Trigonal Pb4SnSeTe4 from first principles

The starting structure is that of SnGe4SeTe4 (R3m), with Ge replaced by Pb.

Method
The geometry is from PBEsol (VASP, 450 eV cutoff) under symmetry constraints. Values from the machine-learned potential PET-OMAD-S follow a separate relaxation.

Computing times, on virtual CPUs of a shared server
Method | k-points | One run
PBEsol (VASP) | 7×7×7 | 5.2 min on 2 CPUs
PET-OMAD-S | n/a | under 1 s on 1 CPU
One run is the wall time to compute the 10-atom cell from scratch, at fixed geometry with those k-points, plus any analysis of its bands, orbitals and charges, which differs between methods.

Spin-orbit coupling is left out of the properties listed below, though the crystal holds Pb and Te.

Structure
The crystal is trigonal (R3m). Its primitive cell in POSCAR format:
Pb4SnSeTe4
1.0
-4.4847 0 0
2.2424 -3.8839 0
2.2424 1.2946 18.314
Se Sn Te Pb
1 1 4 4
Direct
0.1975 0.0988 0.2963
0.808 0.404 0.2121
0.9942 0.4971 0.4913
0.7989 0.8995 0.6984
0.6036 0.3018 0.9054
0.4089 0.7044 0.1133
0.5917 0.7958 0.3875
0.3966 0.1983 0.5949
0.2013 0.6007 0.802
0.0062 0.0031 0.0093

Sn has 3 Se at 3.01 and 3 Te at 3.16 Å.

Properties
Property | PBEsol | PET-OMAD-S
Band gap (eV) | 0.38 | n/a
Formation energy (eV/atom) | −0.384 | −0.382
Volume per atom (Å³) | 31.90 | 31.92
Bulk modulus (GPa) | n/a | 42

In PBEsol the gap is direct; the valence edge is mainly Te p and Pb s; the conduction edge is mainly Pb p and Te s.

Stability
At 0 K, PET-OMAD-S finds no imaginary vibration in a supercell of 40 atoms.